Relaxed structures: Ge5Si10C

Biaxial strain was applied to Ge5Si10C in the (0001) plane. Positive strain is tensile. Indices refer to the conventional cell of the ordered crystal (P3m1). The atoms and the rest of the lattice relaxed, so that the only stress is the imposed one.

Ge5Si10C (P3m1), -1% biaxial strain in the (0001) plane, relaxed in r2SCAN (VASP):
{"group": "P3m1", "cell": {"a": 3.765, "c": 25.255}, "sites": [["C", "1b", "1/3", "2/3", 0.3539], ["Ge", "1b", "1/3", "2/3", 0.0231], ["Ge", "1b", "1/3", "2/3", 0.5081], ["Ge", "1c", "2/3", "1/3", 0.3783], ["Ge", "1c", "2/3", "1/3", 0.6374], ["Ge", "1c", "2/3", "1/3", 0.9857], ["Si", "1b", "1/3", "2/3", 0.1179], ["Si", "1b", "1/3", "2/3", 0.2777], ["Si", "1b", "1/3", "2/3", 0.6032], ["Si", "1b", "1/3", "2/3", 0.7649], ["Si", "1b", "1/3", "2/3", 0.8585], ["Si", "1c", "2/3", "1/3", 0.1502], ["Si", "1c", "2/3", "1/3", 0.2436], ["Si", "1c", "2/3", "1/3", 0.4741], ["Si", "1c", "2/3", "1/3", 0.7326], ["Si", "1c", "2/3", "1/3", 0.8909]]}

Ge5Si10C (P3m1), -1% biaxial strain in the (0001) plane, relaxed in PBEsol (GPAW):
{"group": "P3m1", "cell": {"a": 3.766, "c": 25.298}, "sites": [["C", "1b", "1/3", "2/3", 0.3543], ["Ge", "1b", "1/3", "2/3", 0.0237], ["Ge", "1b", "1/3", "2/3", 0.5076], ["Ge", "1c", "2/3", "1/3", 0.3771], ["Ge", "1c", "2/3", "1/3", 0.6374], ["Ge", "1c", "2/3", "1/3", 0.9857], ["Si", "1b", "1/3", "2/3", 0.1185], ["Si", "1b", "1/3", "2/3", 0.2783], ["Si", "1b", "1/3", "2/3", 0.6026], ["Si", "1b", "1/3", "2/3", 0.7649], ["Si", "1b", "1/3", "2/3", 0.8584], ["Si", "1c", "2/3", "1/3", 0.151], ["Si", "1c", "2/3", "1/3", 0.2441], ["Si", "1c", "2/3", "1/3", 0.4729], ["Si", "1c", "2/3", "1/3", 0.7325], ["Si", "1c", "2/3", "1/3", 0.8909]]}

Ge5Si10C (P3m1), +1% biaxial strain in the (0001) plane, relaxed in r2SCAN (VASP):
{"group": "P3m1", "cell": {"a": 3.841, "c": 25.11}, "sites": [["C", "1b", "1/3", "2/3", 0.3539], ["Ge", "1b", "1/3", "2/3", 0.0225], ["Ge", "1b", "1/3", "2/3", 0.5078], ["Ge", "1c", "2/3", "1/3", 0.3784], ["Ge", "1c", "2/3", "1/3", 0.6371], ["Ge", "1c", "2/3", "1/3", 0.9861], ["Si", "1b", "1/3", "2/3", 0.1182], ["Si", "1b", "1/3", "2/3", 0.2772], ["Si", "1b", "1/3", "2/3", 0.6038], ["Si", "1b", "1/3", "2/3", 0.7645], ["Si", "1b", "1/3", "2/3", 0.859], ["Si", "1c", "2/3", "1/3", 0.1496], ["Si", "1c", "2/3", "1/3", 0.2437], ["Si", "1c", "2/3", "1/3", 0.4748], ["Si", "1c", "2/3", "1/3", 0.7331], ["Si", "1c", "2/3", "1/3", 0.8904]]}

Ge5Si10C (P3m1), +1% biaxial strain in the (0001) plane, relaxed in PBEsol (GPAW):
{"group": "P3m1", "cell": {"a": 3.842, "c": 25.117}, "sites": [["C", "1b", "1/3", "2/3", 0.3544], ["Ge", "1b", "1/3", "2/3", 0.023], ["Ge", "1b", "1/3", "2/3", 0.5073], ["Ge", "1c", "2/3", "1/3", 0.3773], ["Ge", "1c", "2/3", "1/3", 0.637], ["Ge", "1c", "2/3", "1/3", 0.9861], ["Si", "1b", "1/3", "2/3", 0.1188], ["Si", "1b", "1/3", "2/3", 0.2778], ["Si", "1b", "1/3", "2/3", 0.6033], ["Si", "1b", "1/3", "2/3", 0.7645], ["Si", "1b", "1/3", "2/3", 0.8589], ["Si", "1c", "2/3", "1/3", 0.1503], ["Si", "1c", "2/3", "1/3", 0.2443], ["Si", "1c", "2/3", "1/3", 0.4738], ["Si", "1c", "2/3", "1/3", 0.7331], ["Si", "1c", "2/3", "1/3", 0.8903]]}

Ge5Si10C (P3m1), +2% biaxial strain in the (0001) plane, relaxed in r2SCAN (VASP):
{"group": "P3m1", "cell": {"a": 3.879, "c": 25.045}, "sites": [["C", "1b", "1/3", "2/3", 0.3539], ["Ge", "1b", "1/3", "2/3", 0.0222], ["Ge", "1b", "1/3", "2/3", 0.5076], ["Ge", "1c", "2/3", "1/3", 0.3784], ["Ge", "1c", "2/3", "1/3", 0.6369], ["Ge", "1c", "2/3", "1/3", 0.9863], ["Si", "1b", "1/3", "2/3", 0.1183], ["Si", "1b", "1/3", "2/3", 0.277], ["Si", "1b", "1/3", "2/3", 0.604], ["Si", "1b", "1/3", "2/3", 0.7644], ["Si", "1b", "1/3", "2/3", 0.8592], ["Si", "1c", "2/3", "1/3", 0.1493], ["Si", "1c", "2/3", "1/3", 0.2438], ["Si", "1c", "2/3", "1/3", 0.4751], ["Si", "1c", "2/3", "1/3", 0.7334], ["Si", "1c", "2/3", "1/3", 0.8902]]}

Ge5Si10C (P3m1), +2% biaxial strain in the (0001) plane, relaxed in PBEsol (GPAW):
{"group": "P3m1", "cell": {"a": 3.88, "c": 25.036}, "sites": [["C", "1b", "1/3", "2/3", 0.3544], ["Ge", "1b", "1/3", "2/3", 0.0226], ["Ge", "1b", "1/3", "2/3", 0.5071], ["Ge", "1c", "2/3", "1/3", 0.3773], ["Ge", "1c", "2/3", "1/3", 0.6367], ["Ge", "1c", "2/3", "1/3", 0.9863], ["Si", "1b", "1/3", "2/3", 0.1189], ["Si", "1b", "1/3", "2/3", 0.2776], ["Si", "1b", "1/3", "2/3", 0.6036], ["Si", "1b", "1/3", "2/3", 0.7643], ["Si", "1b", "1/3", "2/3", 0.8591], ["Si", "1c", "2/3", "1/3", 0.1499], ["Si", "1c", "2/3", "1/3", 0.2444], ["Si", "1c", "2/3", "1/3", 0.4743], ["Si", "1c", "2/3", "1/3", 0.7334], ["Si", "1c", "2/3", "1/3", 0.89]]}

Ge5Si10C (P3m1), +2% biaxial strain in the (0001) plane, other dimensions held, relaxed in r2SCAN (VASP):
{"group": "P3m1", "cell": {"a": 3.879, "c": 25.18}, "sites": [["C", "1b", "1/3", "2/3", 0.3536], ["Ge", "1b", "1/3", "2/3", 0.0223], ["Ge", "1b", "1/3", "2/3", 0.5076], ["Ge", "1c", "2/3", "1/3", 0.3783], ["Ge", "1c", "2/3", "1/3", 0.637], ["Ge", "1c", "2/3", "1/3", 0.9863], ["Si", "1b", "1/3", "2/3", 0.1183], ["Si", "1b", "1/3", "2/3", 0.277], ["Si", "1b", "1/3", "2/3", 0.6039], ["Si", "1b", "1/3", "2/3", 0.7645], ["Si", "1b", "1/3", "2/3", 0.8592], ["Si", "1c", "2/3", "1/3", 0.1495], ["Si", "1c", "2/3", "1/3", 0.2438], ["Si", "1c", "2/3", "1/3", 0.475], ["Si", "1c", "2/3", "1/3", 0.7333], ["Si", "1c", "2/3", "1/3", 0.8903]]}

Ge5Si10C (P3m1), +2% biaxial strain in the (0001) plane, other dimensions held, relaxed in PBEsol (GPAW):
{"group": "P3m1", "cell": {"a": 3.88, "c": 25.205}, "sites": [["C", "1b", "1/3", "2/3", 0.3542], ["Ge", "1b", "1/3", "2/3", 0.0228], ["Ge", "1b", "1/3", "2/3", 0.5072], ["Ge", "1c", "2/3", "1/3", 0.3773], ["Ge", "1c", "2/3", "1/3", 0.6369], ["Ge", "1c", "2/3", "1/3", 0.9863], ["Si", "1b", "1/3", "2/3", 0.1188], ["Si", "1b", "1/3", "2/3", 0.2777], ["Si", "1b", "1/3", "2/3", 0.6035], ["Si", "1b", "1/3", "2/3", 0.7644], ["Si", "1b", "1/3", "2/3", 0.859], ["Si", "1c", "2/3", "1/3", 0.1501], ["Si", "1c", "2/3", "1/3", 0.2443], ["Si", "1c", "2/3", "1/3", 0.4741], ["Si", "1c", "2/3", "1/3", 0.7333], ["Si", "1c", "2/3", "1/3", 0.8902]]}
